Computed properties of Ta2CuAl (I4/mmm)

This crystal was built from V2CuAl (I4/mmm) by replacing V by Ta.

r2SCAN: meta-GGA DFT (our DFT code), gave the structure
PBEsol: plane-wave DFT (our DFT code), relaxed for itself

Computing times, on virtual CPUs of a shared AMD EPYC server
Method | k-points | One run
r2SCAN (our DFT code) | 12×12×12 | 41 s on 1 CPU
r2SCAN (VASP) | 12×12×12 | not given
PBEsol (our DFT code) | 12×12×12 | 29 s on 1 CPU
SCAN (VASP) | 12×12×12 | not given
MS-B86bl (VASP) | 12×12×12 | not given
HSE06 (our DFT code) | 10×10×10 | 31 s on 6 CPUs
One run is the wall time to compute the 4-atom cell from scratch, at fixed geometry with those k-points, plus any analysis of its bands, orbitals and charges, which differs between methods.

The plasma energy is the unscreened one, from the bands' slopes on the Fermi surface, which was sampled on a fine grid of its own, and not on the k-mesh. It is not the plasmon's energy, which is shifted by transitions between bands. Among metals that have been measured, Drude fits to optical data mostly come within 10% of such values for simple and noble metals. They are up to about 40% lower for transition metals and their compounds, and lower still for strongly correlated ones. The mean over directions is a root mean square, and can be far from the value in any one direction: here the values in the basal plane and along c differ by a factor of up to 2.0. Spin-orbit coupling can matter with Ta: in tests on metals with 5d elements, it lowered the plasma energy by 5% typically and 17% at most. The product ρλ of resistivity and mean free path follows from the Fermi surface alone, which was sampled on a fine grid of its own, and not on the k-mesh. It assumes one mean free path λ for all electrons, and gives neither ρ nor λ by itself. The smaller it is, the less resistivity a thin film's or wire's surfaces add. As a guide to real films it is rough: among metals that have been measured, fits to resistivity against thickness match it for some, and are larger for most, at times tenfold. The mean over directions is a harmonic one, and can be far from the value in any one direction: here the values in the basal plane and along c differ by a factor of up to 3.4. Spin-orbit coupling can matter with Ta: in tests on W and Pt, it raised ρλ by 10 to 25%.

The crystal is tetragonal (I4/mmm). Its primitive cell in extended XYZ format, in Å:
4
Lattice="-3.9439 0 0 0 3.9439 0 1.9719 -1.9719 -4.0195" pbc="T T T"
Al -1.972 1.972 0
Ta -1.972 0 -2.01
Ta 0 1.972 -2.01
Cu 0 0 0

Property | r2SCAN | PBEsol
Formation energy (eV/atom) | −0.116 | −0.090
Volume per atom (Å³) | 15.63 | 15.41
Drude plasma energy (mean over directions), in eV | 5.46 | 5.38
Resistivity times mean free path, ρλ (mean over directions), in 10⁻¹⁶ Ω m² | 10.98 | 10.90

It has no band gap in r2SCAN, and the states at the Fermi level are mainly Ta d. It has none in HSE06 either.

At 0 K, the machine-learned potential PET-OMAD-S finds no imaginary vibration in a supercell of 32 atoms.